Relaxed structures from a DFT study of interstitial Li in SiO2 (P3221)

They can include metastable forms and reference structures, such as a clean host or a free molecule. Learned potentials proposed many of the starting structures, and made any amorphous part.

A periodic cell (1 Li, 48 O and 24 Si atoms, charge +1), relaxed in r2SCAN:
73
Lattice="-4.9196 -8.521 0 -9.8392 0 0 0 0 -10.8317" pbc="T T T"
Si -8.539 -6.263 -10.82
O -11.98 -5.969 -10.159
O -7.084 -5.987 -10.178
O -4.635 -1.769 -10.178
O -9.601 -1.73 -10.193
O -4.662 -6.788 -9.766
O -9.535 -6.764 -9.653
O -2.206 -2.564 -9.666
O -7.125 -2.5 -9.716
Si -10.984 -6.52 -8.997
Si -6.093 -6.487 -9.01
Si -8.558 -2.269 -9.029
Si -3.651 -2.271 -9.002
O -11.548 -7.908 -8.408
O -6.57 -7.915 -8.427
O -9.101 -3.647 -8.417
O -4.169 -3.65 -8.36
O -8.499 -1.125 -7.896
O -3.537 -1.135 -7.867
O -10.924 -5.421 -7.82
O -5.992 -5.411 -7.832
Si -12.477 -8.512 -7.228
Si -7.51 -8.512 -7.239
Si -9.991 -4.259 -7.205
Si -5.084 -4.248 -7.172
O -13.42 -7.359 -6.609
O -8.432 -7.341 -6.63
O -10.92 -3.105 -6.578
O -6.035 -3.109 -6.551
O -9.021 -4.854 -6.058
O -6.63 -0.606 -6.061
O -1.659 -0.596 -6.069
O -4.149 -4.862 -6.013
Si -8.504 -6.252 -5.439
Si -3.615 -6.262 -5.42
Si -6.086 -1.972 -5.4
Si -1.146 -1.98 -5.42
O -11.974 -6.034 -4.825
O -7.05 -6.032 -4.776
O -9.529 -1.736 -4.77
O -4.619 -1.712 -4.778
O -9.509 -6.781 -4.286
O -2.153 -2.48 -4.258
O -4.585 -6.777 -4.231
O -7.065 -2.458 -4.209
Si -10.972 -6.532 -3.667
Si -6.055 -6.535 -3.612
Si -3.618 -2.255 -3.633
Si -8.54 -2.24 -3.601
O -11.518 -7.901 -3.005
O -9.058 -3.628 -2.968
O -4.156 -3.646 -3.019
O -6.57 -7.919 -2.948
O -10.918 -5.438 -2.48
O -5.993 -5.434 -2.427
O -3.535 -1.178 -2.42
O -8.492 -1.123 -2.417
Si -9.987 -4.298 -1.835
Si -5.075 -4.249 -1.842
Si -7.49 -0.002 -1.832
Si -2.608 -0.02 -1.811
O -10.968 -3.194 -1.175
O -6.011 -3.116 -1.184
O -13.386 -7.428 -1.082
O -8.442 -7.414 -1.122
O -9.062 -4.896 -0.657
O -4.098 -4.835 -0.68
O -1.615 -0.656 -0.654
O -6.572 -0.607 -0.656
Li -4.858 -8.417 -0.009
Si -3.569 -6.182 -0.007
Si -1.223 -2.114 -0.005
Si -6.079 -2.005 -0.015

A periodic cell (1 Li, 48 O and 24 Si atoms, charge +1), relaxed in r2SCAN:
73
Lattice="-4.9196 -8.521 0 -9.8392 0 0 0 0 -10.8317" pbc="T T T"
Si -8.54 -6.22 -10.816
Si -6.124 -2.028 -10.776
O -9.558 -1.662 -10.298
O -11.977 -6 -10.224
O -7.082 -6.005 -10.138
O -4.673 -1.826 -10.116
O -4.579 -6.805 -9.729
O -2.137 -2.434 -9.722
O -9.524 -6.738 -9.64
O -7.145 -2.526 -9.591
Si -6.011 -6.557 -9.059
Si -8.642 -2.14 -9.085
Si -11.006 -6.517 -9.046
Si -3.572 -2.253 -9.023
O -11.543 -7.891 -8.404
O -6.523 -7.902 -8.352
O -9.157 -3.53 -8.388
O -3.958 -3.665 -8.334
O -10.973 -5.399 -7.868
O -5.914 -5.368 -7.921
O -3.51 -1.128 -7.871
O -8.577 -1.045 -7.913
Li -7.415 -4.151 -7.772
Si -12.482 -8.501 -7.244
Si -4.908 -4.286 -7.207
Si -10.079 -4.239 -7.231
Si -2.568 -0.004 -7.209
O -5.995 -3.19 -6.658
O -8.426 -7.374 -6.583
O -13.37 -7.362 -6.541
O -10.996 -3.172 -6.482
O -8.912 -4.853 -6.262
O -6.628 -0.698 -6.142
O -4.08 -4.885 -5.987
O -1.653 -0.634 -6.041
Si -8.469 -6.216 -5.463
Si -6.069 -2.046 -5.472
Si -1.165 -2.004 -5.352
Si -13.416 -6.283 -5.344
O -7.002 -5.94 -4.853
O -4.598 -1.812 -4.869
O -9.518 -1.805 -4.772
O -11.957 -6.061 -4.718
O -9.473 -6.632 -4.281
O -7.058 -2.578 -4.318
O -4.6 -6.765 -4.199
O -2.163 -2.457 -4.169
Si -10.918 -6.52 -3.57
Si -6.083 -6.49 -3.629
Si -8.489 -2.288 -3.624
Si -3.66 -2.232 -3.611
O -6.704 -7.861 -3.058
O -4.209 -3.592 -2.95
O -11.353 -7.936 -2.928
O -9 -3.658 -2.948
O -8.372 -1.135 -2.506
O -3.671 -1.068 -2.488
O -10.877 -5.412 -2.401
O -6.044 -5.401 -2.438
Si -7.616 -8.461 -1.87
Si -5.118 -4.251 -1.79
Si -9.964 -4.237 -1.787
Si -7.459 -0.002 -1.816
O -13.321 -7.342 -1.245
O -8.498 -7.299 -1.181
O -10.93 -3.075 -1.224
O -6.075 -3.147 -1.103
O -1.739 -0.568 -0.729
O -4.155 -4.868 -0.647
O -9.058 -4.806 -0.567
O -6.644 -0.638 -0.568
Si -13.423 -6.254 -0.059
Si -1.187 -1.934 -0.095

A periodic cell (1 Li, 48 O and 24 Si atoms, charge +1), relaxed in r2SCAN:
73
Lattice="-4.9196 -8.521 0 -9.8392 0 0 0 0 -10.8317" pbc="T T T"
Si -6.11 -1.958 -10.805
O -12.081 -6.151 -10.165
O -7.114 -6.033 -10.187
O -9.583 -1.717 -10.164
O -4.702 -1.591 -10.101
Li -2.654 -4.287 -9.898
O -4.693 -6.923 -9.731
O -9.564 -6.813 -9.678
O -7.125 -2.491 -9.673
O -2.253 -2.42 -9.717
Si -11.004 -6.612 -9.008
Si -6.112 -6.566 -9.044
Si -8.574 -2.251 -9.012
Si -3.687 -2.115 -8.98
O -4.093 -3.617 -8.475
O -6.664 -7.912 -8.362
O -9.109 -3.642 -8.4
O -11.484 -7.965 -8.308
O -11.015 -5.353 -7.979
O -5.928 -5.417 -7.928
O -8.497 -1.151 -7.835
O -3.585 -1.115 -7.747
Si -5.031 -4.254 -7.278
Si -10.064 -4.249 -7.248
Si -7.551 -0.037 -7.158
Si -7.544 -8.483 -7.136
O -5.967 -3.1 -6.664
O -13.381 -7.372 -6.564
O -11.017 -3.099 -6.636
O -8.46 -7.329 -6.505
O -9.168 -4.873 -6.065
O -4.075 -4.844 -6.124
O -6.648 -0.672 -5.982
O -1.667 -0.594 -6.009
Si -8.562 -6.192 -5.361
Si -3.607 -6.225 -5.428
Si -6.087 -2.073 -5.412
Si -1.169 -2.015 -5.428
O -11.993 -5.994 -4.771
O -9.519 -1.849 -4.838
O -7.11 -5.879 -4.731
O -4.638 -1.855 -4.745
O -4.647 -6.675 -4.281
O -7.091 -2.666 -4.287
O -9.539 -6.706 -4.184
O -2.143 -2.516 -4.241
Si -8.547 -2.367 -3.659
Si -11.023 -6.518 -3.589
Si -6.092 -6.454 -3.608
Si -3.601 -2.295 -3.591
O -11.544 -7.935 -3.019
O -6.636 -7.855 -3.023
O -9.144 -3.701 -2.975
O -4.06 -3.677 -2.889
O -8.456 -1.241 -2.503
O -3.552 -1.141 -2.46
O -11.013 -5.443 -2.373
O -5.967 -5.412 -2.37
Si -7.556 -8.484 -1.857
Si -7.561 -0.063 -1.884
Si -10.055 -4.286 -1.781
Si -5.019 -4.274 -1.742
O -13.463 -7.451 -1.269
O -8.5 -7.36 -1.193
O -10.991 -3.147 -1.091
O -5.908 -3.112 -1.08
O -6.66 -0.615 -0.664
O -1.669 -0.56 -0.694
O -9.119 -4.878 -0.603
O -4.081 -4.928 -0.553
Si -13.53 -6.432 -0.047
Si -8.568 -6.27 -0.006
Si -1.172 -1.924 -0.025

A periodic cell (1 Li, 108 O and 54 Si atoms, charge +1), relaxed in r2SCAN:
163
Lattice="7.3794 -4.2605 -10.8317 0 8.521 -10.8317 7.3794 4.2605 10.8317" pbc="T T T"
O 8.75 5.42 -17.421
O 5.705 3.654 -16.9
Si 6.223 2.269 -16.255
O 7.689 2.508 -15.628
O 7.692 6.021 -15.079
Si 8.685 2.005 -14.459
Si 11.153 6.237 -14.441
Si 6.228 6.254 -14.444
O 8.146 0.618 -13.834
O 5.702 4.868 -13.812
O 10.622 4.86 -13.801
O 8.743 3.109 -13.281
O 11.23 7.349 -13.258
O 6.28 7.37 -13.275
Si 7.219 0.02 -12.66
Si 4.768 4.252 -12.646
Si 9.677 4.254 -12.636
O 6.29 1.148 -11.998
O 3.83 5.403 -12.01
O 8.744 5.406 -12.003
O 8.191 -0.591 -11.505
O 5.698 3.647 -11.47
O 10.615 3.648 -11.468
O 3.267 7.907 -11.481
O 8.15 7.906 -11.471
O 13.137 7.865 -11.482
Si 6.227 2.267 -10.828
Si 3.775 6.511 -10.842
Si 8.671 6.521 -10.836
O 7.691 2.496 -10.196
O 5.216 6.749 -10.179
O 10.133 6.76 -10.193
O 7.632 -2.534 -9.757
O 5.231 1.753 -9.664
O 10.151 1.759 -9.663
O 2.725 6.028 -9.708
O 7.682 6.016 -9.663
O 12.559 5.97 -9.661
Si 6.197 -2.228 -9.01
Si 3.768 1.987 -9.025
Si 8.689 1.995 -9.029
Si 6.225 6.249 -9.017
Si 11.101 6.246 -9.009
Si 1.293 6.251 -9.024
O 8.171 0.599 -8.4
O 5.697 4.863 -8.391
O 10.589 4.866 -8.373
O 3.225 9.137 -8.404
O 8.153 9.131 -8.384
O 13.086 9.14 -8.405
O 3.828 3.103 -7.857
O 1.351 7.402 -7.896
O 6.283 7.369 -7.853
O 11.21 7.381 -7.869
O 6.324 -1.142 -7.847
O 8.736 3.093 -7.845
Si 7.251 0.018 -7.206
Si 9.662 4.244 -7.203
Si 4.761 4.255 -7.224
Si 2.302 8.528 -7.224
Si 7.22 8.517 -7.216
Si 12.141 8.526 -7.224
O 11.21 1.148 -6.574
O 6.305 1.159 -6.583
O 3.817 5.405 -6.6
O 8.731 5.401 -6.582
O 13.657 5.415 -6.594
O 6.292 9.671 -6.576
O 11.219 9.684 -6.592
O 3.239 -0.606 -6.051
O 0.768 3.651 -6.061
O 5.699 3.658 -6.051
O 3.23 7.9 -6.067
O 8.179 -0.601 -6.042
O 10.607 3.641 -6.038
O 8.154 7.903 -6.048
Si 3.772 -1.986 -5.416
Si 8.692 -1.992 -5.408
Si 1.307 2.272 -5.423
Si 6.235 2.278 -5.416
Si 11.14 2.259 -5.404
Si 3.764 6.517 -5.428
Si 8.681 6.517 -5.416
O 5.234 -1.757 -4.781
O 10.157 -1.769 -4.771
O 2.769 2.522 -4.79
O 7.698 2.505 -4.782
O 12.605 2.49 -4.766
O 5.228 6.746 -4.794
O 10.145 6.755 -4.784
O 2.767 6.021 -4.258
O 7.69 6.001 -4.25
O 12.607 6.025 -4.256
O 10.152 1.749 -4.232
O 5.231 1.78 -4.25
O 5.24 10.274 -4.237
O 10.155 10.297 -4.24
Si 3.77 2.028 -3.627
Si 8.683 1.991 -3.609
Si 13.613 1.998 -3.609
Si 6.223 6.229 -3.63
Si 11.143 6.252 -3.616
Si 8.691 10.518 -3.608
O 3.231 0.644 -2.985
O 8.152 0.608 -2.975
O 5.688 4.852 -2.988
O 10.618 4.867 -2.978
O 8.163 9.141 -2.961
O 13.111 0.612 -2.938
O 6.298 7.343 -2.46
O 3.812 3.115 -2.432
O 8.741 3.105 -2.441
O 13.678 3.101 -2.428
O 11.209 7.367 -2.448
O 8.751 11.645 -2.428
Si 2.351 -0.007 -1.823
Si 7.215 -0.002 -1.807
Si 12.146 -0.014 -1.809
Si 4.761 4.262 -1.804
Si 9.677 4.256 -1.815
Si 7.235 8.476 -1.822
O 6.281 1.148 -1.168
O 3.827 5.41 -1.169
O 8.747 5.401 -1.168
O 6.265 9.598 -1.169
O 1.369 1.086 -1.079
O 11.239 1.114 -1.122
O 10.614 3.632 -0.653
O 5.694 3.649 -0.636
O 8.164 7.896 -0.639
Li 0.056 0.095 -0.003
Si 1.345 2.33 -0.001
Si 6.228 2.267 -0.004
Si 11.129 2.265 0.011
Si 3.767 6.526 0
Si 8.689 6.51 0.005
Si 6.161 10.673 0
O 7.688 2.499 0.638
O 5.23 6.758 0.635
O 10.15 6.752 0.639
O 7.623 11.047 0.647
O 2.77 2.538 0.674
O 12.591 2.526 0.651
O 5.228 1.761 1.166
O 10.142 1.758 1.178
O 7.688 6.015 1.172
Si 3.785 2.002 1.828
Si 8.676 1.995 1.814
Si 6.224 6.248 1.804
O 5.698 4.867 2.449
O 10.62 4.863 2.442
O 8.127 9.14 2.427
O 3.84 3.104 3.001
O 8.742 3.112 2.98
O 6.276 7.37 2.969
Si 4.772 4.264 3.627
Si 9.68 4.261 3.611
Si 7.203 8.518 3.609
O 8.747 5.413 4.247
O 5.705 3.653 4.796
Si 6.231 2.264 5.423
O 7.69 2.508 6.068
O 7.697 6.028 6.589

A periodic cell (1 Li, 48 O and 24 Si atoms, charge +1), relaxed in r2SCAN:
73
Lattice="-4.9196 -8.521 0 -9.8392 0 0 0 0 -10.8317" pbc="T T T"
Si -3.633 -6.227 -10.811
O -7.095 -5.97 -10.166
O -9.565 -1.781 -10.188
O -12.056 -5.865 -10.121
O -4.689 -1.855 -10.14
Li -10.049 -8.519 -9.944
O -9.606 -6.664 -9.715
O -4.643 -6.745 -9.668
O -7.139 -2.663 -9.739
O -2.179 -2.556 -9.695
Si -6.094 -6.512 -9.011
Si -11.044 -6.363 -8.986
Si -8.553 -2.299 -9.047
Si -3.606 -2.35 -9.001
O -11.438 -7.866 -8.474
O -6.638 -7.907 -8.412
O -4.103 -3.716 -8.335
O -9.091 -3.64 -8.346
O -8.368 -1.133 -7.949
O -3.584 -1.129 -7.933
O -6.022 -5.424 -7.823
O -10.962 -5.346 -7.766
Si -12.386 -8.503 -7.284
Si -7.574 -8.509 -7.239
Si -5.073 -4.298 -7.168
Si -9.994 -4.208 -7.136
O -13.318 -7.347 -6.667
O -8.537 -7.358 -6.643
O -5.981 -3.109 -6.576
O -10.902 -3.043 -6.514
O -6.521 -0.585 -6.129
O -1.74 -0.577 -6.05
O -9.059 -4.861 -6.002
O -4.157 -4.916 -5.993
Si -13.445 -6.32 -5.418
Si -8.543 -6.279 -5.43
Si -6.046 -1.965 -5.435
Si -1.154 -1.913 -5.36
O -7.056 -6.097 -4.838
O -4.592 -1.73 -4.78
O -12.001 -6.102 -4.74
O -9.538 -1.618 -4.729
O -4.621 -6.906 -4.3
O -7.08 -2.423 -4.287
O -9.513 -6.797 -4.246
O -2.135 -2.427 -4.188
Si -6.075 -6.61 -3.666
Si -10.966 -6.559 -3.591
Si -8.524 -2.205 -3.61
Si -3.621 -2.246 -3.596
O -6.661 -7.945 -2.974
O -4.135 -3.664 -3.022
O -9.075 -3.608 -3.035
O -11.441 -7.939 -2.897
O -5.981 -5.478 -2.515
O -10.902 -5.414 -2.452
O -8.399 -1.176 -2.361
O -3.618 -1.165 -2.384
Si -5.072 -4.315 -1.89
Si -9.992 -4.226 -1.861
Si -2.655 -0.015 -1.786
Si -7.468 -0.02 -1.744
O -6.038 -3.175 -1.26
O -10.939 -3.099 -1.206
O -13.29 -7.392 -1.079
O -8.509 -7.398 -1.089
O -4.173 -4.885 -0.679
O -9.022 -4.809 -0.693
O -6.521 -0.657 -0.553
O -1.72 -0.618 -0.614
Si -8.525 -6.173 -0.025
Si -6.126 -2.16 -0.039
Si -1.176 -2.012 -0.016

A periodic cell (1 Li, 48 O and 24 Si atoms, charge +1), relaxed in r2SCAN:
73
Lattice="-4.9196 -8.521 0 -9.8392 0 0 0 0 -10.8317" pbc="T T T"
Si -13.424 -6.25 -10.807
Si -8.412 -6.171 -10.794
Si -6.139 -2.083 -10.764
Si -10.919 -1.96 -10.831
O -4.649 -1.674 -10.252
O -11.937 -6.058 -10.216
O -9.471 -1.774 -10.159
O -6.996 -5.921 -10.1
O -9.501 -6.794 -9.763
O -2.166 -2.35 -9.709
O -4.556 -6.752 -9.623
O -7.059 -2.531 -9.541
Si -3.626 -2.162 -9.063
Si -10.938 -6.542 -9.04
Si -5.995 -6.482 -8.95
Si -8.533 -2.247 -8.931
O -11.434 -7.941 -8.409
O -6.569 -7.864 -8.36
O -4.137 -3.557 -8.441
O -9.086 -3.602 -8.279
O -10.878 -5.434 -7.874
O -3.593 -1.043 -7.903
O -5.892 -5.383 -7.775
O -8.457 -1.087 -7.819
Si -12.395 -8.479 -7.218
Si -7.539 -8.473 -7.218
Si -10.041 -4.258 -7.154
Si -4.97 -4.189 -7.202
O -13.282 -7.272 -6.628
O -8.446 -7.308 -6.574
O -11.046 -3.159 -6.532
O -5.904 -3.058 -6.538
O -3.961 -4.764 -6.07
O -1.716 -0.625 -6.063
O -9.133 -4.856 -5.962
O -6.568 -0.561 -6.026
Si -13.354 -6.183 -5.442
Si -8.521 -6.226 -5.377
Si -1.188 -1.995 -5.404
Si -6.029 -1.938 -5.386
O -7.055 -5.933 -4.774
O -9.526 -1.793 -4.846
O -11.923 -6.052 -4.707
O -4.596 -1.656 -4.695
O -4.568 -6.675 -4.323
O -9.463 -6.798 -4.185
O -7.048 -2.462 -4.246
O -2.134 -2.404 -4.151
Si -6.013 -6.461 -3.667
Si -8.532 -2.249 -3.662
Si -10.918 -6.528 -3.547
Si -3.603 -2.172 -3.538
O -6.513 -7.88 -3.068
O -9.032 -3.612 -2.968
O -4.148 -3.531 -2.875
O -11.375 -7.904 -2.79
O -8.514 -1.084 -2.528
O -10.844 -5.413 -2.383
O -5.94 -5.417 -2.438
O -3.528 -1.026 -2.357
Si -7.344 -8.46 -1.837
Si -5.056 -4.259 -1.758
Si -9.93 -4.231 -1.783
Si -7.595 -0.003 -1.802
O -13.411 -7.369 -1.152
O -8.295 -7.333 -1.121
O -6.072 -3.202 -1.077
O -10.884 -3.116 -1.123
Li -9.856 -8.469 -1.042
O -1.469 -0.563 -0.714
O -4.098 -4.862 -0.608
O -8.948 -4.819 -0.634
O -6.661 -0.699 -0.641

A periodic cell (1 Li, 48 O and 24 Si atoms, charge +1), relaxed in HSE06:
73
Lattice="-4.9196 -8.521 0 -9.8392 0 0 0 0 -10.8317" pbc="T T T"
Si -8.544 -6.269 -10.821
O -7.098 -5.988 -10.168
O -4.647 -1.773 -10.168
O -9.603 -1.732 -10.185
O -11.996 -5.969 -10.149
O -4.672 -6.786 -9.774
O -9.55 -6.76 -9.664
O -2.211 -2.555 -9.679
O -7.133 -2.499 -9.724
Si -10.989 -6.513 -8.997
Si -6.098 -6.488 -9.015
Si -8.557 -2.267 -9.029
Si -3.65 -2.265 -9.005
O -11.543 -7.897 -8.398
O -6.565 -7.908 -8.42
O -9.091 -3.64 -8.407
O -4.16 -3.637 -8.351
O -8.489 -1.121 -7.904
O -3.526 -1.127 -7.878
O -10.916 -5.414 -7.826
O -5.982 -5.405 -7.848
Si -12.471 -8.513 -7.229
Si -7.503 -8.512 -7.24
Si -9.983 -4.26 -7.205
Si -5.077 -4.25 -7.177
O -13.413 -7.369 -6.602
O -8.423 -7.349 -6.62
O -10.909 -3.113 -6.569
O -6.025 -3.118 -6.545
O -9.018 -4.864 -6.064
O -6.627 -0.618 -6.071
O -1.655 -0.607 -6.079
O -4.148 -4.875 -6.025
Si -8.509 -6.257 -5.436
Si -3.619 -6.269 -5.42
Si -6.089 -1.979 -5.402
Si -1.149 -1.986 -5.419
O -11.987 -6.038 -4.813
O -7.062 -6.037 -4.767
O -9.541 -1.738 -4.761
O -4.629 -1.716 -4.773
O -9.525 -6.778 -4.294
O -2.166 -2.477 -4.269
O -4.599 -6.778 -4.24
O -7.077 -2.455 -4.22
Si -10.979 -6.526 -3.661
Si -6.059 -6.532 -3.611
Si -8.543 -2.235 -3.6
Si -3.622 -2.249 -3.633
O -11.52 -7.889 -2.989
O -9.057 -3.617 -2.957
O -4.152 -3.636 -3.013
O -6.571 -7.909 -2.94
O -10.911 -5.423 -2.488
O -5.985 -5.424 -2.438
O -3.532 -1.167 -2.43
O -8.486 -1.116 -2.423
Si -9.982 -4.293 -1.832
Si -5.066 -4.25 -1.841
Si -7.489 -0.004 -1.826
Si -2.606 -0.019 -1.812
O -10.956 -3.193 -1.161
O -6 -3.126 -1.174
O -13.379 -7.433 -1.073
O -8.435 -7.42 -1.114
O -9.059 -4.908 -0.666
O -4.09 -4.848 -0.689
O -1.618 -0.658 -0.659
O -6.567 -0.62 -0.664
Li -4.861 -8.42 -0.009
Si -3.574 -6.188 -0.006
Si -1.218 -2.105 -0.005
Si -6.082 -2.013 -0.015

A periodic cell (1 Li, 48 O and 24 Si atoms, net moment 1 μB), relaxed in HSE06:
73
Lattice="-4.9196 -8.521 0 -9.8392 0 0 0 0 -10.8317" pbc="T T T"
Li -4.936 -8.42 -10.77
O -7.147 -5.917 -10.156
O -4.591 -1.807 -10.21
O -12.013 -5.992 -10.127
O -9.595 -1.52 -9.989
O -4.705 -6.735 -9.786
O -9.562 -6.813 -9.681
O -2.11 -2.579 -9.74
O -7.098 -2.432 -9.688
Si -3.532 -2.278 -9.084
Si -10.981 -6.52 -8.993
Si -6.119 -6.409 -9.027
Si -8.532 -2.203 -8.985
O -6.556 -7.824 -8.408
O -9.024 -3.622 -8.397
O -4.083 -3.611 -8.355
O -11.529 -7.885 -8.343
O -3.466 -1.119 -7.959
O -10.878 -5.395 -7.852
O -5.976 -5.313 -7.876
O -8.409 -1.169 -7.751
Si -7.49 -8.503 -7.276
Si -12.444 -8.494 -7.16
Si -9.941 -4.244 -7.227
Si -5.042 -4.184 -7.2
O -8.437 -7.371 -6.635
O -13.42 -7.348 -6.587
O -10.871 -3.106 -6.579
O -5.98 -3.046 -6.558
O -9.007 -4.878 -6.073
O -1.647 -0.601 -6.11
O -4.154 -4.847 -6.032
O -6.602 -0.55 -5.974
Si -8.525 -6.281 -5.449
Si -3.63 -6.237 -5.417
Si -6.104 -1.959 -5.368
Si -1.157 -1.979 -5.435
O -7.081 -6.067 -4.768
O -11.994 -6.026 -4.82
O -9.577 -1.711 -4.727
O -4.665 -1.7 -4.709
O -9.551 -6.818 -4.332
O -2.209 -2.494 -4.332
O -4.609 -6.744 -4.239
O -7.136 -2.502 -4.248
Si -10.99 -6.545 -3.671
Si -6.076 -6.544 -3.605
Si -8.585 -2.256 -3.577
Si -3.624 -2.263 -3.613
O -11.551 -7.911 -3.015
O -6.556 -7.933 -2.951
O -4.197 -3.65 -3.03
O -9.153 -3.604 -2.926
O -10.91 -5.476 -2.501
O -6.019 -5.43 -2.437
O -3.508 -1.181 -2.425
O -8.47 -1.132 -2.416
Si -5.087 -4.26 -1.841
Si -10.134 -4.239 -1.788
Si -2.522 -0.093 -1.78
Si -7.483 -0.018 -1.819
O -11.396 -3.289 -1.375
O -6.017 -3.149 -1.15
O -13.371 -7.457 -1.054
O -8.337 -7.486 -1.064
O -9.168 -4.983 -0.703
O -4.097 -4.874 -0.717
O -1.492 -0.763 -0.72
O -6.515 -0.624 -0.69
Si -10.854 -2.294 -0.113
Si -8.567 -6.288 -0.01
Si -3.578 -6.198 -0.011
Si -6.052 -2.011 -0.005

A periodic cell (1 Li, 48 O and 24 Si atoms, charge +1), relaxed in DD-RSH-CAM:
73
Lattice="-4.9196 -8.521 0 -9.8392 0 0 0 0 -10.8317" pbc="T T T"
Si -8.559 -6.299 -10.82
O -12.065 -5.984 -10.096
O -7.161 -6.006 -10.117
O -4.715 -1.787 -10.114
O -9.654 -1.738 -10.139
O -4.732 -6.779 -9.83
O -7.197 -2.483 -9.781
O -9.617 -6.744 -9.72
O -2.272 -2.529 -9.741
Si -11.007 -6.485 -8.999
Si -6.109 -6.469 -9.024
Si -8.572 -2.24 -9.034
Si -3.662 -2.234 -9.011
O -6.542 -7.852 -8.372
O -9.069 -3.578 -8.354
O -11.524 -7.836 -8.345
O -4.135 -3.568 -8.299
O -8.443 -1.075 -7.963
O -10.871 -5.366 -7.881
O -5.927 -5.361 -7.916
O -3.478 -1.079 -7.939
Si -12.44 -8.517 -7.231
Si -7.469 -8.513 -7.242
Si -9.949 -4.26 -7.205
Si -5.042 -4.252 -7.184
O -8.376 -7.399 -6.566
O -13.368 -7.421 -6.549
O -10.862 -3.162 -6.513
O -5.976 -3.17 -6.494
O -9 -4.928 -6.115
O -4.131 -4.941 -6.083
O -6.61 -0.688 -6.128
O -1.634 -0.673 -6.135
Si -8.528 -6.288 -5.434
Si -3.637 -6.3 -5.42
Si -6.105 -2.011 -5.404
Si -1.165 -2.014 -5.419
O -12.052 -6.055 -4.755
O -7.131 -6.056 -4.711
O -9.607 -1.753 -4.705
O -4.694 -1.732 -4.722
O -9.594 -6.762 -4.345
O -4.666 -6.765 -4.293
O -2.232 -2.46 -4.325
O -7.143 -2.44 -4.274
Si -10.998 -6.496 -3.653
Si -6.078 -6.506 -3.609
Si -8.561 -2.206 -3.597
Si -3.64 -2.22 -3.633
O -4.134 -3.573 -2.958
O -11.51 -7.819 -2.922
O -6.554 -7.846 -2.882
O -9.039 -3.55 -2.896
O -10.864 -5.367 -2.539
O -5.944 -5.376 -2.491
O -8.448 -1.068 -2.471
O -3.49 -1.117 -2.483
Si -9.949 -4.288 -1.826
Si -5.033 -4.252 -1.84
Si -7.467 -0.003 -1.816
Si -2.576 -0.019 -1.808
O -8.388 -7.469 -1.057
O -10.902 -3.233 -1.099
O -5.952 -3.176 -1.118
O -13.343 -7.481 -1.016
O -9.037 -4.974 -0.719
O -4.07 -4.915 -0.741
O -6.55 -0.684 -0.716
O -1.599 -0.705 -0.704
Li -4.866 -8.427 -0.009
Si -3.591 -6.218 -0.005
Si -1.223 -2.114 -0.005
Si -6.099 -2.041 -0.016

A periodic cell (48 O and 24 Si atoms), relaxed in DD-RSH-CAM:
72
Lattice="-4.9196 -8.521 0 -9.8392 0 0 0 0 -10.8317" pbc="T T T"
O -12.067 -6.011 -10.114
O -7.172 -6.01 -10.13
O -9.607 -1.8 -10.125
O -4.687 -1.799 -10.124
O -7.148 -2.495 -9.753
O -9.62 -6.762 -9.73
O -4.704 -6.685 -9.75
O -2.225 -2.503 -9.749
Si -11.015 -6.492 -9.02
Si -6.1 -6.438 -9.036
Si -8.542 -2.252 -9.03
Si -3.614 -2.224 -9.03
O -11.514 -7.838 -8.335
O -6.544 -7.782 -8.315
O -9.015 -3.602 -8.335
O -4.069 -3.553 -8.285
O -5.972 -5.278 -7.952
O -3.464 -1.052 -7.964
O -10.862 -5.365 -7.905
O -8.402 -1.123 -7.915
Si -12.435 -8.516 -7.228
Si -7.468 -8.498 -7.237
Si -9.936 -4.269 -7.219
Si -5.037 -4.225 -7.215
O -13.381 -7.421 -6.564
O -8.404 -7.43 -6.523
O -10.849 -3.165 -6.531
O -5.939 -3.109 -6.531
O -9.022 -4.947 -6.106
O -4.165 -4.947 -6.095
O -1.629 -0.681 -6.145
O -6.602 -0.64 -6.093
Si -8.553 -6.298 -5.413
Si -3.661 -6.302 -5.434
Si -6.102 -1.988 -5.41
Si -1.171 -2.024 -5.431
O -12.082 -6.062 -4.756
O -7.157 -6.046 -4.698
O -9.627 -1.769 -4.692
O -4.71 -1.716 -4.692
O -2.257 -2.474 -4.359
O -9.624 -6.762 -4.33
O -4.695 -6.774 -4.318
O -7.16 -2.474 -4.324
Si -11.031 -6.493 -3.64
Si -6.093 -6.509 -3.609
Si -8.557 -2.228 -3.606
Si -3.643 -2.222 -3.624
O -4.134 -3.58 -2.961
O -6.58 -7.851 -2.91
O -11.513 -7.824 -2.918
O -9.019 -3.581 -2.911
O -10.898 -5.331 -2.56
O -5.945 -5.374 -2.503
O -8.418 -1.096 -2.494
O -3.476 -1.124 -2.483
Si -9.966 -4.27 -1.83
Si -5.018 -4.27 -1.831
Si -7.487 -0.007 -1.803
Si -2.562 -0.02 -1.796
O -13.315 -7.452 -1.069
O -8.404 -7.461 -1.085
O -10.873 -3.17 -1.125
O -5.937 -3.192 -1.11
O -4.063 -4.945 -0.751
O -9.07 -4.986 -0.727
O -6.543 -0.703 -0.726
O -1.625 -0.689 -0.697
Si -13.457 -6.277 -0.006
Si -8.566 -6.306 -0.002
Si -11.003 -2.044 -0.009
Si -6.08 -2.047 -0.013
